Relaxed structures: Lu2Sn2O7

In Lu2Sn2O7, one Lu atom in 8 was replaced by Sr or Y. All runs used one cell of 44 atoms, in which the atoms and the lattice relaxed.

Lu2Sn2O7 (Fd-3m), relaxed in r2SCAN:
{"group": "Fd-3m", "origin": 2, "cell": {"a": 10.3}, "sites": [["Lu", "16d", 0, 0, 0.5], ["O", "8b", 0.125, 0.125, 0.625], ["O", "48f", 0.0902, 0.375, 0.375], ["Sn", "16c", 0, 0, 0]]}

Sr substituting for Lu in Lu2Sn2O7 (Fd-3m), 1 in 8, spin-polarized, relaxed in r2SCAN:
{"group": "P2/m", "cell": {"a": 7.316, "b": 7.333, "c": 10.343, "beta": 90.17}, "sites": [["Lu", "1b", 0, 0.5, 0], ["Lu", "1e", 0.5, 0.5, 0], ["Lu", "1g", 0.5, 0, 0.5], ["Lu", "4o", 0.2517, 0.2503, 0.7505], ["O", "2m", 0.2496, 0, 0.9141], ["O", "2m", 0.2644, 0, 0.3302], ["O", "2m", 0.2714, 0, 0.637], ["O", "2n", 0.2498, 0.5, 0.8759], ["O", "2n", 0.2515, 0.5, 0.5897], ["O", "2n", 0.252, 0.5, 0.1556], ["O", "4o", 0.0346, 0.215, 0.124], ["O", "4o", 0.0346, 0.2974, 0.3674], ["O", "4o", 0.4618, 0.2888, 0.3752], ["O", "4o", 0.4674, 0.2169, 0.1242], ["Sn", "1a", 0, 0, 0], ["Sn", "1d", 0.5, 0, 0], ["Sn", "1f", 0, 0.5, 0.5], ["Sn", "1h", 0.5, 0.5, 0.5], ["Sn", "4o", 0.251, 0.2517, 0.248], ["Sr", "1c", 0, 0, 0.5]]}

Sr substituting for Lu in Lu2Sn2O7 (Fd-3m), 1 in 8, spin-polarized, relaxed in PBEsol:
{"group": "P2/m", "cell": {"a": 7.306, "b": 7.322, "c": 10.338, "beta": 90.15}, "sites": [["Lu", "1b", 0, 0.5, 0], ["Lu", "1e", 0.5, 0.5, 0], ["Lu", "1g", 0.5, 0, 0.5], ["Lu", "4o", 0.2517, 0.2504, 0.7505], ["O", "2m", 0.2497, 0, 0.912], ["O", "2m", 0.2647, 0, 0.3321], ["O", "2m", 0.2707, 0, 0.6367], ["O", "2n", 0.2499, 0.5, 0.8759], ["O", "2n", 0.2516, 0.5, 0.5915], ["O", "2n", 0.2519, 0.5, 0.1539], ["O", "4o", 0.0327, 0.2959, 0.3673], ["O", "4o", 0.0328, 0.2166, 0.124], ["O", "4o", 0.4637, 0.287, 0.3751], ["O", "4o", 0.4689, 0.2185, 0.1241], ["Sn", "1a", 0, 0, 0], ["Sn", "1d", 0.5, 0, 0], ["Sn", "1f", 0, 0.5, 0.5], ["Sn", "1h", 0.5, 0.5, 0.5], ["Sn", "4o", 0.2508, 0.2516, 0.248], ["Sr", "1c", 0, 0, 0.5]]}

Y substituting for Lu in Lu2Sn2O7 (Fd-3m), 1 in 8, relaxed in r2SCAN:
{"group": "P2/m", "cell": {"a": 7.291, "b": 7.293, "c": 10.312, "beta": 90.02}, "sites": [["Lu", "1b", 0, 0.5, 0], ["Lu", "1e", 0.5, 0.5, 0], ["Lu", "1g", 0.5, 0, 0.5], ["Lu", "4o", 0.2511, 0.2504, 0.7507], ["O", "2m", 0.25, 0, 0.9106], ["O", "2m", 0.2522, 0, 0.3387], ["O", "2m", 0.2536, 0, 0.627], ["O", "2n", 0.2501, 0.5, 0.8753], ["O", "2n", 0.2501, 0.5, 0.5902], ["O", "2n", 0.2504, 0.5, 0.159], ["O", "4o", 0.0348, 0.2151, 0.1249], ["O", "4o", 0.0351, 0.2866, 0.374], ["O", "4o", 0.4645, 0.2855, 0.375], ["O", "4o", 0.4658, 0.2154, 0.1249], ["Sn", "1a", 0, 0, 0], ["Sn", "1d", 0.5, 0, 0], ["Sn", "1f", 0, 0.5, 0.5], ["Sn", "1h", 0.5, 0.5, 0.5], ["Sn", "4o", 0.2503, 0.2505, 0.2495], ["Y", "1c", 0, 0, 0.5]]}

Y substituting for Lu in Lu2Sn2O7 (Fd-3m), 1 in 8, relaxed in PBEsol:
{"group": "P2/m", "cell": {"a": 7.283, "b": 7.284, "c": 10.301, "beta": 90.02}, "sites": [["Lu", "1b", 0, 0.5, 0], ["Lu", "1e", 0.5, 0.5, 0], ["Lu", "1g", 0.5, 0, 0.5], ["Lu", "4o", 0.2509, 0.2504, 0.7506], ["O", "2m", 0.25, 0, 0.9087], ["O", "2m", 0.252, 0, 0.3406], ["O", "2m", 0.2532, 0, 0.6268], ["O", "2n", 0.2501, 0.5, 0.8752], ["O", "2n", 0.2501, 0.5, 0.5919], ["O", "2n", 0.2503, 0.5, 0.1574], ["O", "4o", 0.0331, 0.2168, 0.1249], ["O", "4o", 0.0333, 0.2847, 0.374], ["O", "4o", 0.4663, 0.2837, 0.375], ["O", "4o", 0.4674, 0.2171, 0.1249], ["Sn", "1a", 0, 0, 0], ["Sn", "1d", 0.5, 0, 0], ["Sn", "1f", 0, 0.5, 0.5], ["Sn", "1h", 0.5, 0.5, 0.5], ["Sn", "4o", 0.2502, 0.2504, 0.2495], ["Y", "1c", 0, 0, 0.5]]}
